Relaxed structures: PdCu3

One point defect at a time was put into PdCu3: Cu vacancy; H interstitial; N interstitial. The perfect cell has 24 atoms. Its lattice was held, and the atoms relaxed.

PdCu3 (P63/mmc), relaxed in r2SCAN:
{"group": "P6_3/mmc", "cell": {"a": 5.205, "c": 4.222}, "sites": [["Cu", "6h", 0.1629, 0.3259, 0.75], ["Pd", "2c", "1/3", "2/3", 0.25]]}

PdCu3 (P63/mmc), relaxed in PBEsol:
{"group": "P6_3/mmc", "cell": {"a": 5.178, "c": 4.203}, "sites": [["Cu", "6h", 0.1633, 0.3266, 0.25], ["Pd", "2d", "1/3", "2/3", 0.75]]}

PdCu3 (P63/mmc), relaxed in r2SCAN+rVV10:
{"group": "P6_3/mmc", "cell": {"a": 5.183, "c": 4.203}, "sites": [["Cu", "6h", 0.1629, 0.3259, 0.25], ["Pd", "2d", "1/3", "2/3", 0.75]]}

A neutral Cu vacancy in PdCu3 (P63/mmc), 24-atom cell, relaxed in r2SCAN:
23
Lattice="-5.2049 0 -4.2217 2.6024 4.5076 -4.2217 2.6024 -4.5076 -4.2217" pbc="T T T"
Cu -0.031 -1.481 -9.483
Cu -1.297 0.74 -9.522
Cu 1.249 0.702 -9.504
Pd 2.596 1.534 -7.453
Cu -2.602 -3.028 -7.388
Cu -1.276 -0.725 -7.392
Cu 1.27 -0.722 -7.384
Cu 3.924 -0.733 -7.381
Pd -2.602 1.506 -7.388
Cu -0.001 1.463 -7.393
Cu -1.321 3.774 -7.395
Pd 0.007 -2.973 -7.323
Cu 1.354 -3.806 -5.272
Pd -2.538 -1.51 -5.279
Pd 2.538 -1.51 -5.276
Cu -3.908 0.74 -5.254
Cu -1.273 0.733 -5.26
Cu 1.273 0.733 -5.295
Pd 0 2.994 -5.277
Cu 2.633 3.026 -5.293
Cu -1.27 -0.722 -3.17
Cu 1.276 -0.725 -3.163
Cu 0.001 1.463 -3.161

A neutral Cu vacancy in PdCu3 (P63/mmc), 24-atom cell, relaxed in PBEsol:
23
Lattice="-5.178 0 -4.2027 2.589 4.4843 -4.2027 2.589 -4.4843 -4.2027" pbc="T T T"
Cu -1.294 0.736 -9.48
Cu 1.245 0.698 -9.462
Cu -0.03 -1.477 -9.44
Cu -2.589 -3.011 -7.355
Cu -1.271 -0.722 -7.358
Pd -2.589 1.499 -7.355
Cu -0.002 1.459 -7.361
Pd 2.583 1.529 -7.423
Cu -1.311 3.753 -7.362
Pd 0.006 -2.955 -7.286
Cu 1.266 -0.719 -7.35
Cu 3.9 -0.731 -7.347
Pd -2.524 -1.504 -5.256
Pd 2.524 -1.504 -5.251
Cu 1.268 0.729 -5.271
Pd 0 2.978 -5.253
Cu 2.619 3.008 -5.269
Cu 1.344 -3.786 -5.248
Cu -3.884 0.736 -5.229
Cu -1.268 0.729 -5.236
Cu -1.266 -0.719 -3.157
Cu 1.271 -0.722 -3.149
Cu 0.002 1.459 -3.146

A neutral Cu vacancy in PdCu3 (P63/mmc), 24-atom cell, relaxed in r2SCAN+rVV10:
23
Lattice="-5.1826 0 -4.2025 2.5913 4.4882 -4.2025 2.5913 -4.4882 -4.2025" pbc="T T T"
Cu -1.294 0.736 -9.481
Cu 1.241 0.696 -9.461
Cu -0.032 -1.476 -9.439
Cu -2.591 -3.017 -7.354
Cu -1.269 -0.721 -7.358
Pd -2.591 1.5 -7.354
Cu -0.003 1.458 -7.36
Pd 2.584 1.532 -7.426
Cu -1.315 3.758 -7.362
Pd 0.007 -2.957 -7.283
Cu 1.264 -0.718 -7.349
Cu 3.906 -0.73 -7.347
Pd -2.522 -1.505 -5.256
Pd 2.522 -1.505 -5.25
Cu 1.266 0.729 -5.272
Pd 0 2.981 -5.253
Cu 2.624 3.012 -5.27
Cu 1.35 -3.792 -5.248
Cu -3.889 0.736 -5.228
Cu -1.266 0.729 -5.235
Cu -1.264 -0.718 -3.157
Cu 1.269 -0.721 -3.149
Cu 0.003 1.458 -3.146

A neutral H interstitial in PdCu3 (P63/mmc), 24-atom cell, relaxed in r2SCAN:
{"group": "P-1", "cell": {"a": 6.702, "b": 6.702, "c": 6.702, "alpha": 84.53, "beta": 84.53, "gamma": 84.53}, "sites": [["Cu", "2i", 0.0813, 0.7523, 0.9181], ["Cu", "2i", 0.0849, 0.9203, 0.2394], ["Cu", "2i", 0.0893, 0.2555, 0.4098], ["Cu", "2i", 0.2472, 0.0843, 0.9206], ["Cu", "2i", 0.2499, 0.4134, 0.086], ["Cu", "2i", 0.2535, 0.5786, 0.4157], ["Cu", "2i", 0.4152, 0.0876, 0.2487], ["Cu", "2i", 0.4173, 0.255, 0.5798], ["Cu", "2i", 0.4208, 0.5835, 0.7461], ["H", "1b", 0, 0, 0.5], ["Pd", "2i", 0.0846, 0.4169, 0.7502], ["Pd", "2i", 0.2524, 0.9162, 0.5829], ["Pd", "2i", 0.4173, 0.7493, 0.0838]]}

A neutral H interstitial in PdCu3 (P63/mmc), 24-atom cell, relaxed in PBEsol:
{"group": "P-1", "cell": {"a": 6.669, "b": 6.669, "c": 6.669, "alpha": 84.51, "beta": 84.51, "gamma": 84.51}, "sites": [["Cu", "2i", 0.0804, 0.76, 0.9151], ["Cu", "2i", 0.0842, 0.9201, 0.2476], ["Cu", "2i", 0.0871, 0.2487, 0.4148], ["Cu", "2i", 0.248, 0.0822, 0.9187], ["Cu", "2i", 0.2546, 0.5802, 0.4172], ["Cu", "2i", 0.2555, 0.4104, 0.0889], ["Cu", "2i", 0.4139, 0.0858, 0.2499], ["Cu", "2i", 0.4166, 0.2535, 0.5794], ["Cu", "2i", 0.4206, 0.5841, 0.7467], ["H", "1c", 0, 0.5, 0], ["Pd", "2i", 0.0838, 0.4168, 0.7474], ["Pd", "2i", 0.2506, 0.9165, 0.5828], ["Pd", "2i", 0.4169, 0.7502, 0.0846]]}

A neutral H interstitial in PdCu3 (P63/mmc), 24-atom cell, relaxed in r2SCAN+rVV10:
{"group": "P-1", "cell": {"a": 6.672, "b": 6.672, "c": 6.672, "alpha": 84.55, "beta": 84.55, "gamma": 84.55}, "sites": [["Cu", "2i", 0.0798, 0.7604, 0.9151], ["Cu", "2i", 0.0843, 0.9205, 0.2472], ["Cu", "2i", 0.0875, 0.2487, 0.4147], ["Cu", "2i", 0.2478, 0.0819, 0.9189], ["Cu", "2i", 0.255, 0.5798, 0.4171], ["Cu", "2i", 0.2554, 0.4099, 0.0893], ["Cu", "2i", 0.4135, 0.086, 0.2499], ["Cu", "2i", 0.4167, 0.2538, 0.579], ["Cu", "2i", 0.4211, 0.5843, 0.7464], ["H", "1c", 0, 0.5, 0], ["Pd", "2i", 0.0841, 0.4167, 0.7471], ["Pd", "2i", 0.2505, 0.9164, 0.5828], ["Pd", "2i", 0.417, 0.7501, 0.0846]]}

A neutral N interstitial in PdCu3 (P63/mmc), 24-atom cell, relaxed in r2SCAN:
{"group": "R-3", "cell": {"a": 9.015, "c": 12.665}, "sites": [["Cu", "18f", 0.0002, 0.8383, 0.7512], ["Cu", "18f", 0.0012, 0.1627, 0.9165], ["Cu", "18f", 0.0016, 0.8276, 0.4113], ["N", "3b", 0, 0, 0.5], ["Pd", "18f", 0.0007, 0.6695, 0.917]]}

A neutral N interstitial in PdCu3 (P63/mmc), 24-atom cell, relaxed in PBEsol:
{"group": "R-3", "cell": {"a": 8.969, "c": 12.608}, "sites": [["Cu", "18f", 0.0003, 0.8381, 0.7512], ["Cu", "18f", 0.0013, 0.163, 0.9165], ["Cu", "18f", 0.0015, 0.8275, 0.4115], ["N", "3b", 0, 0, 0.5], ["Pd", "18f", 0.0005, 0.6692, 0.9169]]}

A neutral N interstitial in PdCu3 (P63/mmc), 24-atom cell, relaxed in r2SCAN+rVV10:
{"group": "R-3", "cell": {"a": 8.976, "c": 12.608}, "sites": [["Cu", "18f", 0.0004, 0.8385, 0.7512], ["Cu", "18f", 0.0013, 0.1627, 0.9165], ["Cu", "18f", 0.0016, 0.8274, 0.4111], ["N", "3b", 0, 0, 0.5], ["Pd", "18f", 0.0004, 0.6692, 0.9168]]}
